Relaxed structures: Ru

In pure Ru at 6 GPa, every Ru atom was replaced by Fe, Co, Mo or Pd. Each began in the structure of Ru, and the atoms and the lattice relaxed at 6 GPa within its symmetry.

Fe (P63/mmc), at 6 GPa, relaxed in PBEsol (Quantum ESPRESSO):
{"group": "P6_3/mmc", "cell": {"a": 2.412, "c": 3.821}, "sites": [["Fe", "2c", "1/3", "2/3", 0.25]]}

Fe (P63/mmc), at 6 GPa, relaxed in LDA (VASP):
{"group": "P6_3/mmc", "cell": {"a": 2.394, "c": 3.79}, "sites": [["Fe", "2c", "1/3", "2/3", 0.25]]}

Fe (P63/mmc), at 6 GPa, relaxed in r2SCAN (VASP):
{"group": "P6_3/mmc", "cell": {"a": 2.419, "c": 3.826}, "sites": [["Fe", "2c", "1/3", "2/3", 0.25]]}

Co (P63/mmc), at 6 GPa, spin-polarized, relaxed in PBEsol (Quantum ESPRESSO):
{"group": "P6_3/mmc", "cell": {"a": 2.437, "c": 3.938}, "sites": [["Co", "2c", "1/3", "2/3", 0.25]]}

Co (P63/mmc), at 6 GPa, spin-polarized, relaxed in LDA (VASP):
{"group": "P6_3/mmc", "cell": {"a": 2.412, "c": 3.887}, "sites": [["Co", "2c", "1/3", "2/3", 0.25]]}

Co (P63/mmc), at 6 GPa, spin-polarized, relaxed in r2SCAN (VASP):
{"group": "P6_3/mmc", "cell": {"a": 2.446, "c": 3.988}, "sites": [["Co", "2c", "1/3", "2/3", 0.25]]}

Mo (P63/mmc), at 6 GPa, relaxed in PBEsol (Quantum ESPRESSO):
{"group": "P6_3/mmc", "cell": {"a": 2.711, "c": 4.784}, "sites": [["Mo", "2c", "1/3", "2/3", 0.25]]}

Mo (P63/mmc), at 6 GPa, relaxed in LDA (VASP):
{"group": "P6_3/mmc", "cell": {"a": 2.7, "c": 4.763}, "sites": [["Mo", "2c", "1/3", "2/3", 0.25]]}

Mo (P63/mmc), at 6 GPa, relaxed in r2SCAN (VASP):
{"group": "P6_3/mmc", "cell": {"a": 2.721, "c": 4.88}, "sites": [["Mo", "2c", "1/3", "2/3", 0.25]]}

Pd (P63/mmc), at 6 GPa, relaxed in PBEsol (Quantum ESPRESSO):
{"group": "P6_3/mmc", "cell": {"a": 2.698, "c": 4.525}, "sites": [["Pd", "2c", "1/3", "2/3", 0.25]]}

Pd (P63/mmc), at 6 GPa, relaxed in LDA (VASP):
{"group": "P6_3/mmc", "cell": {"a": 2.672, "c": 4.494}, "sites": [["Pd", "2c", "1/3", "2/3", 0.25]]}

Pd (P63/mmc), at 6 GPa, relaxed in r2SCAN (VASP):
{"group": "P6_3/mmc", "cell": {"a": 2.712, "c": 4.582}, "sites": [["Pd", "2c", "1/3", "2/3", 0.25]]}
